Crystal record: Nb4BPS2 (P-3m1)

The starting structure is that of Nb2SC (P6_3/mmc), with C replaced by equal parts of B and P in one ordered arrangement.

We optimised the atoms and lattice with plane-wave PBE in VASP, keeping the symmetry. For comparison we relaxed it with the machine-learned potential SevenNet-l3i5.

Computing times, on virtual CPUs of a shared server
Method | k-points | One run
PBE (VASP) | 13×13×3 | not given
r2SCAN (GPAW) | 13×13×3 | 2 min on 8 CPUs
SevenNet-l3i5 | n/a | under 1 s on 1 CPU
One run is the wall time to compute the 8-atom cell from scratch, at fixed geometry with those k-points, plus any analysis of its bands, orbitals and charges, which differs between methods.

A machine-learned potential finds that this structure, once disturbed, distorts and gains at least 32 meV per atom. The density of states is a broadened average over interpolated bands, and can be 20% or more from the value at the Fermi level itself. The formation energy's elemental references include orthorhombic P and the S8 molecule.

The crystal is trigonal (P-3m1). Its primitive cell in extended XYZ format, in Å:
8
Lattice="3.3418 0 0 -1.6709 2.8941 0 0 0 12.4529" pbc="T T T"
B 0 0 0
P 0 0 6.226
S 0 1.929 9.532
S 1.671 0.965 2.921
Nb 1.671 0.965 11.26
Nb 0 1.929 4.56
Nb 0 1.929 1.193
Nb 1.671 0.965 7.893

At 0 K, SevenNet-l3i5 finds no imaginary vibration in a supercell of 32 atoms.

Property | PBE | SevenNet-l3i5
Formation energy (eV/atom) | −0.829 | −0.855
Volume per atom (Å³) | 15.05 | 15.29
Bulk modulus (GPa) | n/a | 145
Density of states at E_F (states/eV per atom) | 0.51 | n/a

It has no band gap in PBE, and the states at the Fermi level are mainly Nb d.